Relaxed structures: Ba3ZrCr2O9

One point defect at a time was put into Ba3ZrCr2O9: O vacancy (next to 2 Cr); Cr vacancy; Li interstitial. The perfect cell has 30 atoms. Its lattice was held, and the atoms relaxed.

Ba3ZrCr2O9 (P-3m1), spin-polarized, relaxed in r2SCAN+rVV10:
{"group": "P-3m1", "cell": {"a": 5.642, "c": 6.925}, "sites": [["Ba", "1a", 0, 0, 0], ["Ba", "2d", "1/3", "2/3", 0.3264], ["Cr", "2d", "1/3", "2/3", 0.841], ["O", "3e", 0, 0.5, 0], ["O", "6i", 0.1739, 0.3478, 0.6763], ["Zr", "1b", 0, 0, 0.5]]}

A neutral O vacancy (next to 2 Cr) in Ba3ZrCr2O9 (P-3m1), 30-atom cell, spin-polarized, relaxed in r2SCAN:
{"group": "C2/m", "cell": {"a": 9.801, "b": 5.658, "c": 13.888, "beta": 90.0}, "sites": [["Ba", "2a", 0, 0, 0], ["Ba", "2c", 0, 0, 0.5], ["Ba", "4i", 0.1662, 0.5, 0.8304], ["Ba", "4i", 0.1701, 0.5, 0.3421], ["Cr", "4i", 0.1629, 0.5, 0.5791], ["Cr", "4i", 0.1861, 0.5, 0.0894], ["O", "2d", 0, 0.5, 0.5], ["O", "4e", 0.25, 0.25, 0], ["O", "4f", 0.25, 0.25, 0.5], ["O", "4i", 0.1673, 0, 0.8348], ["O", "4i", 0.1791, 0, 0.3328], ["O", "8j", 0.0814, 0.2578, 0.6637], ["O", "8j", 0.0821, 0.2642, 0.1551], ["Zr", "4i", 0.006, 0, 0.2537]]}

A neutral O vacancy (next to 2 Cr) in Ba3ZrCr2O9 (P-3m1), 30-atom cell, spin-polarized, relaxed in PBEsol:
{"group": "C2/m", "cell": {"a": 9.725, "b": 5.615, "c": 13.788, "beta": 90.0}, "sites": [["Ba", "2a", 0, 0, 0], ["Ba", "2c", 0, 0, 0.5], ["Ba", "4i", 0.1661, 0.5, 0.8304], ["Ba", "4i", 0.1697, 0.5, 0.3411], ["Cr", "4i", 0.1636, 0.5, 0.579], ["Cr", "4i", 0.1834, 0.5, 0.0862], ["O", "2d", 0, 0.5, 0.5], ["O", "4e", 0.25, 0.25, 0], ["O", "4f", 0.25, 0.25, 0.5], ["O", "4i", 0.1691, 0, 0.8341], ["O", "4i", 0.1788, 0, 0.3345], ["O", "8j", 0.0825, 0.2597, 0.6626], ["O", "8j", 0.0837, 0.2631, 0.1565], ["Zr", "4i", 0.0053, 0, 0.2526]]}

A neutral Cr vacancy in Ba3ZrCr2O9 (P-3m1), 30-atom cell, spin-polarized, relaxed in r2SCAN:
29
Lattice="5.6584 0 0 -2.8292 4.9003 0 0 0 13.8885" pbc="T T T"
Cr 2.829 1.633 1.113
O 1.531 0.884 2.052
O 4.127 0.884 2.052
O 2.829 3.132 2.052
Ba 0 3.267 2.453
Zr 0 0 3.47
O 0 1.613 4.526
O -1.433 4.094 4.526
O 1.433 4.094 4.526
Ba 2.829 1.633 4.712
Ba 0 0 6.769
O 2.829 0.162 7.222
O 1.555 2.369 7.222
O 4.103 2.369 7.222
Cr 2.829 1.633 7.991
O 1.478 0.853 9.317
O 4.181 0.853 9.317
O 2.829 3.194 9.317
Ba 0 3.267 9.25
Zr 0 0 10.383
Ba 2.829 1.633 11.596
O 0 1.734 11.686
O -1.328 4.034 11.686
O 1.328 4.034 11.686
Cr 0 3.267 12.791
Ba 0 0 13.836
O -1.383 2.468 13.83
O 1.383 2.468 13.83
O 0 4.864 13.83

A neutral Cr vacancy in Ba3ZrCr2O9 (P-3m1), 30-atom cell, spin-polarized, relaxed in PBEsol:
29
Lattice="5.615 0 0 -2.8075 4.8627 0 0 0 13.7876" pbc="T T T"
Cr 2.808 1.621 1.087
O 1.515 0.875 2.038
O 4.1 0.875 2.038
O 2.808 3.113 2.038
Ba 0 3.242 2.467
Zr 0 0 3.446
O 0 1.608 4.506
O -1.415 4.059 4.506
O 1.415 4.059 4.506
Ba 2.808 1.621 4.679
Ba 0 0 6.702
O 2.808 0.144 7.157
O 1.529 2.359 7.157
O 4.086 2.359 7.157
Cr 2.808 1.621 7.926
O 1.472 0.85 9.249
O 4.143 0.85 9.249
Ba 0 3.242 9.165
O 2.808 3.163 9.249
Zr 0 0 10.308
Ba 2.808 1.621 11.502
O 0 1.719 11.607
O -1.319 4.003 11.607
O 1.319 4.003 11.607
Cr 0 3.242 12.704
Ba 0 0 13.743
O -1.38 2.445 13.729
O 1.38 2.445 13.729
O 0 4.836 13.729

A neutral Li interstitial in Ba3ZrCr2O9 (P-3m1), 30-atom cell, spin-polarized, relaxed in r2SCAN:
{"group": "C2/m", "cell": {"a": 9.801, "b": 5.658, "c": 13.888, "beta": 90.0}, "sites": [["Ba", "4i", 0.0098, 0, 0.248], ["Ba", "4i", 0.1648, 0.5, 0.9134], ["Ba", "4i", 0.1948, 0.5, 0.3969], ["Cr", "4i", 0.1593, 0.5, 0.6729], ["Cr", "4i", 0.1689, 0.5, 0.1663], ["Li", "2d", 0, 0.5, 0.5], ["O", "4i", 0.0079, 0.5, 0.2491], ["O", "4i", 0.1742, 0, 0.9138], ["O", "4i", 0.1797, 0, 0.4133], ["O", "8j", 0.0759, 0.2669, 0.5862], ["O", "8j", 0.0875, 0.2589, 0.0873], ["O", "8j", 0.2414, 0.2497, 0.7518], ["Zr", "2a", 0, 0, 0], ["Zr", "2c", 0, 0, 0.5]]}

A neutral Li interstitial in Ba3ZrCr2O9 (P-3m1), 30-atom cell, spin-polarized, relaxed in PBEsol:
{"group": "C2/m", "cell": {"a": 9.725, "b": 5.615, "c": 13.788, "beta": 90.0}, "sites": [["Ba", "4i", 0.0098, 0, 0.748], ["Ba", "4i", 0.1646, 0.5, 0.4132], ["Ba", "4i", 0.1948, 0.5, 0.8962], ["Cr", "4i", 0.1601, 0.5, 0.1734], ["Cr", "4i", 0.1689, 0.5, 0.6663], ["Li", "2b", 0, 0.5, 0], ["O", "4i", 0.0077, 0.5, 0.7496], ["O", "4i", 0.1733, 0, 0.4134], ["O", "4i", 0.1789, 0, 0.9128], ["O", "8j", 0.0771, 0.2673, 0.0868], ["O", "8j", 0.0882, 0.2599, 0.5875], ["O", "8j", 0.2413, 0.2509, 0.252], ["Zr", "2a", 0, 0, 0], ["Zr", "2c", 0, 0, 0.5]]}

A neutral Li interstitial in Ba3ZrCr2O9 (P-3m1), 30-atom cell, spin-polarized, relaxed in r2SCAN+rVV10:
{"group": "C2/m", "cell": {"a": 9.772, "b": 5.642, "c": 13.849, "beta": 90.0}, "sites": [["Ba", "4i", 0.0096, 0, 0.252], ["Ba", "4i", 0.1648, 0.5, 0.5863], ["Ba", "4i", 0.1946, 0.5, 0.1027], ["Cr", "4i", 0.1593, 0.5, 0.827], ["Cr", "4i", 0.1689, 0.5, 0.3334], ["Li", "2b", 0, 0.5, 0], ["O", "4i", 0.008, 0.5, 0.251], ["O", "4i", 0.1743, 0, 0.5863], ["O", "4i", 0.1797, 0, 0.0867], ["O", "8j", 0.0759, 0.2671, 0.9136], ["O", "8j", 0.0876, 0.2591, 0.4127], ["O", "8j", 0.2417, 0.2494, 0.748], ["Zr", "2a", 0, 0, 0], ["Zr", "2c", 0, 0, 0.5]]}
